Relaxed structures: PbHgTe2

In PbHgTe2, every Hg atom was replaced by Zn or Cd. Each began in the structure of PbHgTe2, and the atoms and the lattice relaxed within its symmetry.

PbHgTe2 (P4/mmm), unstable to distortion according to a learned potential, relaxed in r2SCAN (VASP):
{"group": "P4/mmm", "cell": {"a": 4.283, "c": 13.731}, "sites": [["Hg", "2g", 0, 0, 0.1091], ["Pb", "2g", 0, 0, 0.3552], ["Te", "1c", 0.5, 0.5, 0], ["Te", "1d", 0.5, 0.5, 0.5], ["Te", "2h", 0.5, 0.5, 0.2724]]}

PbHgTe2 (P4/mmm), unstable to distortion according to a learned potential, relaxed in PBEsol (VASP):
{"group": "P4/mmm", "cell": {"a": 4.182, "c": 13.173}, "sites": [["Hg", "2g", 0, 0, 0.1121], ["Pb", "2g", 0, 0, 0.3575], ["Te", "1c", 0.5, 0.5, 0], ["Te", "1d", 0.5, 0.5, 0.5], ["Te", "2h", 0.5, 0.5, 0.2546]]}

PbHgTe2 (P4/mmm), unstable to distortion according to a learned potential, relaxed in vdW-DF2 (VASP):
{"group": "P4/mmm", "cell": {"a": 4.502, "c": 14.639}, "sites": [["Hg", "2g", 0, 0, 0.1106], ["Pb", "2g", 0, 0, 0.3541], ["Te", "1c", 0.5, 0.5, 0], ["Te", "1d", 0.5, 0.5, 0.5], ["Te", "2h", 0.5, 0.5, 0.2796]]}

PbHgTe2 (P4/mmm), unstable to distortion according to a learned potential, relaxed in BEEF-vdW (VASP):
{"group": "P4/mmm", "cell": {"a": 4.344, "c": 14.129}, "sites": [["Hg", "2g", 0, 0, 0.1113], ["Pb", "2g", 0, 0, 0.3599], ["Te", "1c", 0.5, 0.5, 0], ["Te", "1d", 0.5, 0.5, 0.5], ["Te", "2h", 0.5, 0.5, 0.276]]}

PbZnTe2 (P4/mmm), unstable to distortion according to a learned potential, relaxed in r2SCAN (VASP) (doubtful):
{"group": "P4/mmm", "cell": {"a": 4.062, "c": 13.487}, "sites": [["Pb", "2g", 0, 0, 0.3567], ["Te", "1c", 0.5, 0.5, 0], ["Te", "1d", 0.5, 0.5, 0.5], ["Te", "2h", 0.5, 0.5, 0.2242], ["Zn", "2g", 0, 0, 0.0997]]}

PbZnTe2 (P4/mmm), unstable to distortion according to a learned potential, relaxed in PBEsol (VASP):
{"group": "P4/mmm", "cell": {"a": 3.976, "c": 13.339}, "sites": [["Pb", "2g", 0, 0, 0.3587], ["Te", "1c", 0.5, 0.5, 0], ["Te", "1d", 0.5, 0.5, 0.5], ["Te", "2h", 0.5, 0.5, 0.2247], ["Zn", "2g", 0, 0, 0.1028]]}

PbZnTe2 (P4/mmm), unstable to distortion according to a learned potential, relaxed in BEEF-vdW (VASP):
{"group": "P4/mmm", "cell": {"a": 4.153, "c": 13.635}, "sites": [["Pb", "2g", 0, 0, 0.3556], ["Te", "1c", 0.5, 0.5, 0], ["Te", "1d", 0.5, 0.5, 0.5], ["Te", "2h", 0.5, 0.5, 0.2278], ["Zn", "2g", 0, 0, 0.102]]}

PbCdTe2 (P4/mmm), unstable to distortion according to a learned potential, relaxed in r2SCAN (VASP) (doubtful):
{"group": "P4/mmm", "cell": {"a": 4.151, "c": 13.647}, "sites": [["Cd", "2g", 0, 0, 0.1137], ["Pb", "2g", 0, 0, 0.3634], ["Te", "1c", 0.5, 0.5, 0], ["Te", "1d", 0.5, 0.5, 0.5], ["Te", "2h", 0.5, 0.5, 0.2265]]}

PbCdTe2 (P4/mmm), unstable to distortion according to a learned potential, relaxed in PBEsol (VASP):
{"group": "P4/mmm", "cell": {"a": 4.079, "c": 13.42}, "sites": [["Cd", "2g", 0, 0, 0.1136], ["Pb", "2g", 0, 0, 0.3636], ["Te", "1c", 0.5, 0.5, 0], ["Te", "1d", 0.5, 0.5, 0.5], ["Te", "2h", 0.5, 0.5, 0.2311]]}

PbCdTe2 (P4/mmm), unstable to distortion according to a learned potential, relaxed in BEEF-vdW (VASP):
{"group": "P4/mmm", "cell": {"a": 4.238, "c": 13.776}, "sites": [["Cd", "2g", 0, 0, 0.1133], ["Pb", "2g", 0, 0, 0.3609], ["Te", "1c", 0.5, 0.5, 0], ["Te", "1d", 0.5, 0.5, 0.5], ["Te", "2h", 0.5, 0.5, 0.2315]]}
